Tetragonal Ga5As4Sb from first principles

This crystal was modelled from Ga5P4Sb (I-4m2; itself made from GaP by substitution) by replacing P by As.

VASP relaxed the cell in PBEsol, with PBE PAW potentials (Ga_d, As, Sb), a 520 eV cutoff, Gaussian smearing of 0.1 eV. That geometry also served for r2SCAN (VASP) and revPBE+D3(BJ) (Quantum ESPRESSO). A copy was also relaxed with the machine-learned potential PET-OMAD-S.

Computing times, on virtual CPUs of a shared server
Method | k-points | One run
PBEsol (VASP) | 7×7×7 | not given
revPBE+D3(BJ) (Quantum ESPRESSO) | 7×7×7 | 6.2 min on 6 CPUs
r2SCAN (VASP) | 7×7×7 | not given
PET-OMAD-S | n/a | 1 s on 1 CPU
One run is the wall time to compute the 10-atom cell from scratch, at fixed geometry with those k-points, plus any analysis of its bands, orbitals and charges, which differs between methods.

The crystal is tetragonal (I-4m2). Its primitive cell in POSCAR format:
Ga5As4Sb
1.0
0 -4.0736 0
-4.0736 0 0
2.0368 -2.0368 -14.3636
As Ga Sb
4 5 1
Direct
0.3544 0.1456 0.2912
0.1456 0.3544 0.7088
0.5485 0.9515 0.903
0.9515 0.5485 0.097
0 0 0
0.403 0.597 0.194
0.8059 0.1941 0.3882
0.1941 0.8059 0.6118
0.597 0.403 0.806
0.75 0.75 0.5

Property | Method and value
Band gap (eV) | PBEsol gives 0.10, r2SCAN gives 0.58, revPBE+D3(BJ) gives 0.25
Formation energy (eV/atom) | PBEsol gives −0.257, PET-OMAD-S gives −0.260
Volume per atom (Å³) | PBEsol gives 23.83, PET-OMAD-S gives 23.81
Bulk modulus (GPa) | PET-OMAD-S gives 59
Harmonic-mean electron mass (m_e) | r2SCAN gives 0.041
Harmonic-mean hole mass (m_e) | r2SCAN gives 0.09

The PBEsol gap is so narrow that the bands may be crossed or inverted. Local-orbital BLYP in the program SIESTA disagrees on the volume per atom, giving 26.81 Å³.

At 0 K, PET-OMAD-S finds no imaginary vibration in a supercell of 40 atoms.